Computed properties of NbTaAl2 (I4/mmm)

This crystal was built from TiTaAl2 (I4/mmm; itself made from TiAl by substitution) by replacing Ti by Nb.

Method
PBEsol: plane-wave DFT, gave the structure
PET-OMAD-S: machine-learned potential, relaxed for itself

Computing times, on virtual CPUs of a shared Intel Xeon (Granite Rapids) server
Method | k-points | One run
PBEsol | 12×12×12 | 38 s on 1 CPU
PET-OMAD-S | n/a | under 1 s on 1 CPU
One run is the wall time to compute the 4-atom cell from scratch, at fixed geometry with those k-points, plus any analysis of its bands, orbitals and charges, which differs between methods.

The plasma energy is the unscreened one, from the bands' slopes on the Fermi surface, which was sampled on a fine grid of its own, and not on the k-mesh. It is not the plasmon's energy, which is shifted by transitions between bands. Among metals that have been measured, Drude fits to optical data mostly come within 10% of such values for simple and noble metals. They are up to about 40% lower for transition metals and their compounds, and lower still for strongly correlated ones. The mean over directions is a root mean square. Spin-orbit coupling can matter with Ta: in tests on metals with 5d elements, it lowered the plasma energy by 5% typically and 17% at most. The product ρλ of resistivity and mean free path follows from the Fermi surface alone, which was sampled on a fine grid of its own, and not on the k-mesh. It assumes one mean free path λ for all electrons, and gives neither ρ nor λ by itself. The smaller it is, the less resistivity a thin film's or wire's surfaces add. As a guide to real films it is rough: among metals that have been measured, fits to resistivity against thickness match it for some, and are larger for most, at times tenfold. The mean over directions is a harmonic one, and can be far from the value in any one direction: here the values in the basal plane and along c differ by a factor of up to 1.8. Spin-orbit coupling can matter with Ta: in tests on W and Pt, it raised ρλ by 10 to 25%.

Properties
Property | Method and value
Formation energy (eV/atom) | PBEsol gives −0.252, PET-OMAD-S gives −0.247
Volume per atom (Å³) | PBEsol gives 16.39, PET-OMAD-S gives 16.37
Drude plasma energy (mean over directions), in eV | PBEsol gives 5.46
Resistivity times mean free path, ρλ (mean over directions), in 10⁻¹⁶ Ω m² | PBEsol gives 11.80

It has no band gap in PBEsol, and the states at the Fermi level are mainly Nb d and Ta d.

Stability
At 0 K, PBEsol finds it unstable against strain.

Structure
The crystal is tetragonal (I4/mmm). Its primitive cell in fractional coordinates:
a, b, c = 5.021, 5.021, 5.021 Å; α, β, γ = 133.46°, 133.46°, 67.94°
Al 0.75 0.25 0.5
Al 0.25 0.75 0.5
Nb 0 0 0
Ta 0.5 0.5 0